Relaxed structures: Ni2AuCuSn4

In Ni2AuCuSn4, every Au atom was replaced by Co or Pd. Each began in the structure of Ni2AuCuSn4, and the atoms and the lattice relaxed within its symmetry.

Ni2AuCuSn4 (P-3m1), relaxed in PBEsol (our DFT code):
{"group": "P-3m1", "cell": {"a": 4.045, "c": 10.338}, "sites": [["Au", "1b", 0, 0, 0.5], ["Cu", "1a", 0, 0, 0], ["Ni", "2c", 0, 0, 0.2411], ["Sn", "2d", "1/3", "2/3", 0.3501], ["Sn", "2d", "1/3", "2/3", 0.8732]]}

Ni2AuCuSn4 (P-3m1), relaxed in HSE06 (our DFT code):
{"group": "P-3m1", "cell": {"a": 4.039, "c": 10.531}, "sites": [["Au", "1b", 0, 0, 0.5], ["Cu", "1a", 0, 0, 0], ["Ni", "2c", 0, 0, 0.2425], ["Sn", "2d", "1/3", "2/3", 0.3489], ["Sn", "2d", "1/3", "2/3", 0.8711]]}

Ni2AuCuSn4 (P-3m1), relaxed in LDA (SIESTA):
{"group": "P-3m1", "cell": {"a": 4.023, "c": 10.237}, "sites": [["Au", "1b", 0, 0, 0.5], ["Cu", "1a", 0, 0, 0], ["Ni", "2c", 0, 0, 0.2406], ["Sn", "2d", "1/3", "2/3", 0.349], ["Sn", "2d", "1/3", "2/3", 0.8733]]}

Ni2CoCuSn4 (P-3m1), relaxed in PBEsol (our DFT code):
{"group": "P-3m1", "cell": {"a": 3.969, "c": 9.977}, "sites": [["Co", "1b", 0, 0, 0.5], ["Cu", "1a", 0, 0, 0], ["Ni", "2c", 0, 0, 0.2513], ["Sn", "2d", "1/3", "2/3", 0.3796], ["Sn", "2d", "1/3", "2/3", 0.8649]]}

Ni2CoCuSn4 (P-3m1), relaxed in HSE06 (our DFT code):
{"group": "P-3m1", "cell": {"a": 3.969, "c": 10.113}, "sites": [["Co", "1b", 0, 0, 0.5], ["Cu", "1a", 0, 0, 0], ["Ni", "2c", 0, 0, 0.2513], ["Sn", "2d", "1/3", "2/3", 0.3817], ["Sn", "2d", "1/3", "2/3", 0.8607]]}

Ni2CoCuSn4 (P-3m1), relaxed in LDA (SIESTA):
{"group": "P-3m1", "cell": {"a": 3.947, "c": 9.879}, "sites": [["Co", "1b", 0, 0, 0.5], ["Cu", "1a", 0, 0, 0], ["Ni", "2c", 0, 0, 0.2512], ["Sn", "2d", "1/3", "2/3", 0.3792], ["Sn", "2d", "1/3", "2/3", 0.8654]]}

Ni2PdCuSn4 (P-3m1), relaxed in PBEsol (our DFT code):
{"group": "P-3m1", "cell": {"a": 3.998, "c": 10.3}, "sites": [["Cu", "1a", 0, 0, 0], ["Ni", "2c", 0, 0, 0.2422], ["Pd", "1b", 0, 0, 0.5], ["Sn", "2d", "1/3", "2/3", 0.3611], ["Sn", "2d", "1/3", "2/3", 0.8713]]}

Ni2PdCuSn4 (P-3m1), relaxed in HSE06 (our DFT code):
{"group": "P-3m1", "cell": {"a": 3.953, "c": 10.698}, "sites": [["Cu", "1a", 0, 0, 0], ["Ni", "2c", 0, 0, 0.2442], ["Pd", "1b", 0, 0, 0.5], ["Sn", "2d", "1/3", "2/3", 0.3606], ["Sn", "2d", "1/3", "2/3", 0.8699]]}

Ni2PdCuSn4 (P-3m1), relaxed in LDA (SIESTA):
{"group": "P-3m1", "cell": {"a": 3.974, "c": 10.216}, "sites": [["Cu", "1a", 0, 0, 0], ["Ni", "2c", 0, 0, 0.2422], ["Pd", "1b", 0, 0, 0.5], ["Sn", "2d", "1/3", "2/3", 0.3605], ["Sn", "2d", "1/3", "2/3", 0.8715]]}

Ni2CoCuSn4 (P-3m1), held on the lattice of Ni2AuCuSn4, relaxed in r2SCAN (our DFT code):
{"group": "P-3m1", "cell": {"a": 4.063, "c": 10.411}, "sites": [["Co", "1b", 0, 0, 0.5], ["Cu", "1a", 0, 0, 0], ["Ni", "2c", 0, 0, 0.2522], ["Sn", "2d", "1/3", "2/3", 0.3809], ["Sn", "2d", "1/3", "2/3", 0.8612]]}

Ni2CoCuSn4 (P-3m1), held on the lattice of Ni2AuCuSn4, relaxed in PBEsol (our DFT code):
{"group": "P-3m1", "cell": {"a": 4.044, "c": 10.339}, "sites": [["Co", "1b", 0, 0, 0.5], ["Cu", "1a", 0, 0, 0], ["Ni", "2c", 0, 0, 0.2522], ["Sn", "2d", "1/3", "2/3", 0.3808], ["Sn", "2d", "1/3", "2/3", 0.8626]]}

Ni2CoCuSn4 (P-3m1), held on the lattice of Ni2AuCuSn4, relaxed in HSE06 (our DFT code):
{"group": "P-3m1", "cell": {"a": 4.04, "c": 10.529}, "sites": [["Co", "1b", 0, 0, 0.5], ["Cu", "1a", 0, 0, 0], ["Ni", "2c", 0, 0, 0.2527], ["Sn", "2d", "1/3", "2/3", 0.3835], ["Sn", "2d", "1/3", "2/3", 0.8563]]}

Ni2CoCuSn4 (P-3m1), held on the lattice of Ni2AuCuSn4, relaxed in LDA (SIESTA):
{"group": "P-3m1", "cell": {"a": 4.024, "c": 10.236}, "sites": [["Co", "1b", 0, 0, 0.5], ["Cu", "1a", 0, 0, 0], ["Ni", "2c", 0, 0, 0.2522], ["Sn", "2d", "1/3", "2/3", 0.3804], ["Sn", "2d", "1/3", "2/3", 0.863]]}
